Computed properties of Rb2Sn2H5Br (P4/mmm)

This crystal was derived from Cs2Pb2Cl5Br (P4/mmm; itself made from CsPbI2Br by substitution) by replacing Cs by Rb, then replacing Cl by H, then replacing Pb by Sn.

How was it computed?
GPAW relaxed the cell in PBE, with GPAW's PBE PAW data sets, plane waves to 550 eV, Gaussian smearing of 0.1 eV. A copy was also relaxed with the machine-learned potential PET-MAD-S 1.6 and PBE+D3 (VASP).

Computing times, on virtual CPUs of a shared server
Method | k-points | One run
PBE (GPAW) | 7×7×3 | 1.7 min on 2 CPUs
PBE+D3 (VASP) | 7×7×3 | not given
r2SCAN (VASP) | 7×7×3 | not given
PET-MAD-S 1.6 | n/a | under 1 s on 1 CPU
One run is the wall time to compute the 10-atom cell from scratch, at fixed geometry with those k-points, plus any analysis of its bands, orbitals and charges, which differs between methods.

A machine-learned potential finds that this structure, once disturbed, distorts and gains at least 147 meV per atom. The density of states is a broadened average over interpolated bands, and can be 20% or more from the value at the Fermi level itself. The orbitals' densities at the program's own Fermi level add up to more than the PBE density of states. Two such values in three are over 10% too low, and some by half. The formation energy's elemental references include the Br2 molecule.

Where are the atoms?
data_Rb2Sn2H5Br
_symmetry_space_group_name_H-M 'P4/mmm'
_symmetry_Int_Tables_number 123
_cell_length_a 4.571
_cell_length_b 4.571
_cell_length_c 10.882
_cell_angle_alpha 90
_cell_angle_beta 90
_cell_angle_gamma 90
loop_
_atom_site_label
_atom_site_fract_x
_atom_site_fract_y
_atom_site_fract_z
H1 0 0 0
H2 0 0.5 0.172
Br1 0 0 0.5
Rb1 0.5 0.5 0
Rb2 0.5 0.5 0.5
Sn1 0 0 0.1881

What does the calculation predict?
Formation energy (eV/atom): PBE gives −0.132, PET-MAD-S 1.6 gives −0.145, PBE+D3 gives −0.168
Volume per atom (Å³): PBE gives 22.73, PET-MAD-S 1.6 gives 21.84, PBE+D3 gives 22.04
Density of states at E_F (states/eV per atom): PBE gives 0.07, PBE+D3 gives 0.06

It has no band gap in PBE, and the states at the Fermi level are mainly Sn p.

What is known of its stability?
At 0 K, PET-MAD-S 1.6 finds it unstable, with imaginary vibration at the zone centre (down to 1203i cm⁻¹).